Relaxed structures: Ru2GeSi

Biaxial strain was applied to Ru2GeSi in the (001) plane. Positive strain is tensile. The atoms and the rest of the lattice relaxed, so that the only stress is the imposed one.

Ru2GeSi (P21), +0.5% biaxial strain in the (001) plane, relaxed in PBEsol:
{"group": "P2_1", "cell": {"a": 4.742, "b": 4.786, "c": 4.778, "beta": 90.99}, "sites": [["Ge", "2a", 0.4093, 0.9117, 0.3364], ["Ru", "2a", 0.1157, 0.6217, 0.6311], ["Ru", "2a", 0.3756, 0.3811, 0.1269], ["Si", "2a", 0.085, 0.0854, 0.8382]]}

Ru2GeSi (P21), +1% biaxial strain in the (001) plane, relaxed in PBEsol:
{"group": "P2_1", "cell": {"a": 4.717, "b": 4.809, "c": 4.802, "beta": 91.02}, "sites": [["Ge", "2a", 0.4085, 0.9128, 0.336], ["Ru", "2a", 0.1157, 0.6217, 0.6296], ["Ru", "2a", 0.3757, 0.3814, 0.1256], ["Si", "2a", 0.0863, 0.0841, 0.8378]]}

Ru2GeSi (P21), +1.5% biaxial strain in the (001) plane, relaxed in PBEsol:
{"group": "P2_1", "cell": {"a": 4.693, "b": 4.833, "c": 4.825, "beta": 91.05}, "sites": [["Ge", "2a", 0.4076, 0.9139, 0.3356], ["Ru", "2a", 0.1158, 0.6217, 0.628], ["Ru", "2a", 0.3757, 0.3816, 0.1243], ["Si", "2a", 0.0877, 0.0827, 0.8374]]}

Ru2GeSi (P21), +1.5% biaxial strain in the (001) plane, other dimensions held, relaxed in PBEsol:
{"group": "P2_1", "cell": {"a": 4.769, "b": 4.833, "c": 4.825, "beta": 90.97}, "sites": [["Ge", "2a", 0.4097, 0.9133, 0.3354], ["Ru", "2a", 0.1177, 0.6238, 0.6282], ["Ru", "2a", 0.3733, 0.3792, 0.1242], ["Si", "2a", 0.0847, 0.0837, 0.837]]}
